Crystal record: Ta3ReS6Se2 (Imm2)

The starting structure is a calculated one, made by putting other elements into a structure from the Materials Project or the Crystallography Open Database and relaxing it with the learned potential PET-OMat.

r2SCAN+D3(BJ): meta-GGA DFT (our DFT code), gave the structure
HSE06+D3(BJ): hybrid DFT (our DFT code), at the r2SCAN+D3(BJ) geometry
rVV10: plane-wave DFT (our DFT code), relaxed for itself
HISS: hybrid DFT (our DFT code), at the r2SCAN+D3(BJ) geometry

Computing times, on virtual CPUs of a shared AMD EPYC server
Method | k-points | One run
r2SCAN+D3(BJ) (our DFT code) | 9×9×9 | 3.7 min on 2 CPUs
r2SCAN+D3(BJ) (VASP) | 9×9×9 | not given
rVV10 (our DFT code) | 9×9×9 | 3.8 min on 1 CPU
mTASK (VASP) | 9×9×9 | not given
r2SCAN (our DFT code) | 9×9×9 | 2.6 min on 2 CPUs
HSE06+D3(BJ) (our DFT code) | 9×9×9 | 2.6 min on 16 CPUs
HISS (our DFT code) | 9×9×9 | 3 min on 16 CPUs
One run is the wall time to compute the 12-atom cell from scratch, at fixed geometry with those k-points, plus any analysis of its bands, orbitals and charges, which differs between methods.

The formation energy's elemental references include the S8 molecule. HSE06+D3(BJ) tends to make a metal's bands too wide and its moments too large, so a GGA is often nearer to measurement. HISS tends to make a metal's bands too wide and its moments too large, so a GGA is often nearer to measurement. HISS is a doubly range-separated hybrid on PBE, with exact exchange only at middle range. The density of states is a broadened average over interpolated bands, and can be 20% or more from the value at the Fermi level itself.

Method | Formation energy (eV/atom) | Volume per atom (Å³) | Density of states within 0.4 eV of E_F (states/eV per atom)
r2SCAN+D3(BJ) | −1.072 | 19.55 | 0.34
HSE06+D3(BJ) | n/a | n/a | 0.28
rVV10 | −0.934 | 20.17 | 0.37
HISS | n/a | n/a | 0.27

It has no band gap in r2SCAN+D3(BJ), and the states at the Fermi level are mainly Ta d. It has none in HSE06+D3(BJ) or HISS either.

The crystal is orthorhombic (Imm2). Its primitive cell in fractional coordinates:
a, b, c = 3.293, 5.7, 12.923 Å; α, β, γ = 77.26°, 97.32°, 90°
S 0.9396 0.7332 0.8792
S 0.0604 0.6123 0.1208
S 0.6885 0.6543 0.377
S 0.3115 0.0313 0.623
S 0.5617 0.124 0.1235
S 0.4383 0.2475 0.8765
Se 0.8192 0.5247 0.6384
Se 0.1808 0.163 0.3616
Ta 0 0.0108 0
Ta 0.7502 0.2592 0.5004
Ta 0.2498 0.7596 0.4996
Re 0.5 0.5103 0